Crystal record: Sc2GeO2 (I4/mmm)

This crystal was derived from Sc2SnO2 (I4/mmm) by replacing Sn by Ge.

VASP relaxed the cell in r2SCAN, with PBE PAW potentials (O, Sc_sv, Ge_d), a 520 eV cutoff, Gaussian smearing of 0.1 eV. A copy was also relaxed with PBEsol (GPAW), the machine-learned potential MACE-MPA-0 and BEEF-vdW (VASP).

Computing times, on virtual CPUs of a shared Intel Xeon server
Method | k-points | One run
r2SCAN (VASP) | 10×10×10 | not given
PBEsol (GPAW) | 10×10×10 | 2.9 min on 4 CPUs
BEEF-vdW (VASP) | 10×10×10 | not given
rSCAN (VASP) | 10×10×10 | not given
MACE-MPA-0 | n/a | under 1 s on 1 CPU
One run is the wall time to compute the 5-atom cell from scratch, at fixed geometry with those k-points, plus any analysis of its bands, orbitals and charges, which differs between methods.

BEEF-vdW is a GGA with nonlocal correlation for dispersion forces, fitted with surface chemistry in mind. The density of states is a broadened average over interpolated bands, and can be 20% or more from the value at the Fermi level itself.

Property | Method and value
Formation energy (eV/atom) | r2SCAN gives −2.581, PBEsol gives −2.445, MACE-MPA-0 gives −2.507
Volume per atom (Å³) | r2SCAN gives 15.91, PBEsol gives 15.47, MACE-MPA-0 gives 16.01, BEEF-vdW gives 16.42
Bulk modulus (GPa) | MACE-MPA-0 gives 58
Density of states at E_F (states/eV per atom) | r2SCAN gives 0.25, PBEsol gives 0.28, BEEF-vdW gives 0.29

It has no band gap in r2SCAN, and the states at the Fermi level are mainly Ge p and Sc d.

At 0 K, MACE-MPA-0 finds it unstable, with imaginary vibration in a supercell of 40 atoms (down to 93i cm⁻¹).

data_Sc2GeO2
_symmetry_space_group_name_H-M 'I4/mmm'
_symmetry_Int_Tables_number 139
_cell_length_a 3.543
_cell_length_b 3.543
_cell_length_c 12.677
_cell_angle_alpha 90
_cell_angle_beta 90
_cell_angle_gamma 90
loop_
_atom_site_label
_atom_site_fract_x
_atom_site_fract_y
_atom_site_fract_z
O1 0 0.5 0.25
Sc1 0 0 0.3322
Ge1 0 0 0